Crystal record: HfZr2CN2 (C2/c)

This crystal was built from HfZr2CN2 (Imm2; itself made from ZrN by substitution) by rearranging the Zr and Hf atoms into a pattern of space group C2/c.

We optimised the atoms and lattice with plane-wave PBE in VASP, keeping the symmetry. For comparison we relaxed it with the machine-learned potential PET-OMAD-S.

Computing times, on virtual CPUs of a shared server
Method | k-points | One run
PBE (VASP) | 7×6×7 | 3.2 min on 4 CPUs
r2SCAN (VASP) | 7×6×7 | 5.8 min on 8 CPUs
PET-OMAD-S | n/a | under 1 s on 1 CPU
One run is the wall time to compute the 12-atom cell from scratch, at fixed geometry with those k-points, plus any analysis of its bands, orbitals and charges, which differs between methods.

The density of states is a broadened average over interpolated bands, and can be 20% or more from the value at the Fermi level itself. The formation energy's elemental references include diamond-cubic C. The k-mesh alone can make changes of about 3% in the density of states, so its trend here is hardly resolved.

The crystal is monoclinic (C2/c). Its primitive cell in extended XYZ format, in Å:
12
Lattice="3.2696 4.6079 0 3.2644 -4.6043 0 -1.6348 -2.304 -4.901" pbc="T T T"
C 0 0 -3.239
C 3.267 0.002 -3.239
N 4.876 -2.332 -4.884
N 1.655 -2.271 -4.884
N 1.609 -2.334 -1.593
N 1.658 2.335 -1.593
Zr 1.631 -4.605 -4.852
Zr 3.266 -2.301 -3.237
Zr -0.001 -2.303 -3.241
Zr 1.633 0.001 -1.625
Hf 1.633 0.001 -4.849
Hf 4.9 0.003 -1.629

At 0 K, PET-OMAD-S finds no imaginary vibration at the zone centre.

Property | Method and value
Formation energy (eV/atom) | PBE gives −1.541, PET-OMAD-S gives −1.687
Volume per atom (Å³) | PBE gives 12.29, PET-OMAD-S gives 11.95
Bulk modulus (GPa) | PET-OMAD-S gives 235
Density of states within 0.4 eV of E_F (states/eV per atom) | PBE gives 0.28

It has no band gap in PBE.